Computed properties of Mg2GeSiN4 (P21)

The starting structure is that of MgSiN2 (Pna2_1), with 1/2 of the Si replaced by Ge in one ordered arrangement.

Method
Structure relaxed by PBE in the program VASP. Also run on that structure: the hybrid HSE06@PBE (GPAW). Relaxed separately: the machine-learned potential MACE-MPA-0.

Computing times, on virtual CPUs of a shared server
Method | k-points | One run
PBE (VASP) | 5×5×4 | not given
GLLB-SC (GPAW) | 5×5×4 | 5.8 min on 2 CPUs
HSE06@PBE (GPAW) | 3×3×2 | 2.9 min on 4 CPUs
MACE-MPA-0 | n/a | under 1 s on 1 CPU
One run is the wall time to compute the 16-atom cell from scratch, at fixed geometry with those k-points, plus any analysis of its bands, orbitals and charges, which differs between methods.

The HSE06@PBE k-mesh misses a band edge, which was reached by a step of 0.11 eV along the PBE bands.

Structure
The crystal is monoclinic (P21). Its primitive cell in extended XYZ format, in Å:
16
Lattice="5.4318 0 -0.0064 0 5.1132 0 -0.0078 0 6.5819" pbc="T T T"
N 3.208 3.04 5.557
N 2.216 0.483 1.019
N 4.797 0.501 2.346
N 0.627 3.057 4.23
N 2.992 3.372 2.678
N 0.306 3.242 0.722
N 5.118 0.686 5.853
N 2.432 0.815 3.898
Mg 3.144 0.055 5.736
Mg 4.936 2.605 2.508
Mg 2.28 2.611 0.84
Mg 0.488 0.048 4.068
Si 2.322 2.571 4.091
Si 3.102 0.014 2.485
Ge 0.393 5.109 0.853
Ge 5.031 2.552 5.722

Properties
Property | Method and value
Band gap (eV) | PBE gives 3.30, HSE06@PBE gives 4.66
Formation energy (eV/atom) | PBE gives −0.882, MACE-MPA-0 gives −0.940
Volume per atom (Å³) | PBE gives 11.43, MACE-MPA-0 gives 11.52
Bulk modulus (GPa) | MACE-MPA-0 gives 155
Harmonic-mean electron mass (m_e) | PBE gives 0.303
Harmonic-mean hole mass (m_e) | PBE gives 1.64

In PBE the gap is indirect; the valence edge is mainly N p.

Stability
At 0 K, MACE-MPA-0 finds no imaginary vibration in a supercell of 64 atoms.